Computed properties of AlSn3C3N (Pm)

This crystal was built from GaSi3C3N (Pm) by replacing Si by Sn, then replacing Ga by Al.

Method
The geometry is from HSE06 (our DFT code, 420 eV cutoff) under symmetry constraints. Values from r2SCAN (our DFT code) and the machine-learned potential SevenNet-0 follow a separate relaxation.

Computing times, on virtual CPUs of a shared AMD EPYC server
Method | k-points | One run
HSE06 (our DFT code) | 5×7×4 | 77 s on 2 CPUs
r2SCAN (our DFT code) | 5×7×4 | 53 s on 1 CPU
LAK (VASP) | 5×7×4 | not given
TASK (VASP) | 5×7×4 | not given
B1WC (VASP) | 3×4×3 | not given
SevenNet-0 | n/a | under 1 s on 1 CPU
One run is the wall time to compute the 8-atom cell from scratch, at fixed geometry with those k-points, plus any analysis of its bands, orbitals and charges, which differs between methods.

The formation energy's elemental references include diamond-cubic C. The hardness isn't simulated, but is estimated as 0.151 times the shear modulus, by Teter's empirical rule. In tests on known covalent crystals, that was typically within 20% of the measured hardness, and at times 50% off. It leaves out the hardening of real samples by alloying, dopants and other defects.

Properties
Property | HSE06 | r2SCAN | SevenNet-0
Band gap (eV) | 1.83 | 1.20 | n/a
Formation energy (eV/atom) | 0.377 | 0.288 | 0.388
Volume per atom (Å³) | 14.60 | 14.74 | 15.13
Bulk modulus (GPa) | n/a | n/a | 153
Vickers hardness estimate (GPa) | n/a | n/a | 11.3
Harmonic-mean electron mass (m_e) | n/a | 0.158 | n/a

In HSE06 the gap is direct. The cohesive energies that follow leave out zero-point motion and spin-orbit coupling. Auxiliary-field quantum Monte Carlo (AFQMC, in our DFT code with VASP) gives a cohesive energy of 4.91 ± 0.05 eV/atom at the HSE06 geometry, while PBEsol gives 5.23, r2SCAN gives 4.77, Hartree-Fock gives 2.77 and the RPA on Hartree-Fock's orbitals gives 4.44.

Stability
At 0 K, HSE06 finds no imaginary vibration at the zone centre. In HSE06 it is unstable against its elements.

Structure
Monoclinic, Pm (No. 6), with a = 5.629 Å, b = 3.467 Å, c = 5.985 Å, β = 90.4°
C 1a (0.647, 0, 0.008), 1a (0.125, 0, 0.684), 1b (0.624, 1/2, 0.500)
N 1b (0.118, 1/2, 0.154)
Sn 1a (0.507, 0, 0.675), 1b (0.506, 1/2, 0.163), 1b (0.006, 1/2, 0.505)
Al 1a (0.006, 0, 0.005)

Al has 2 C at 2.02 to 2.03 and 2 N at 2.05 Å.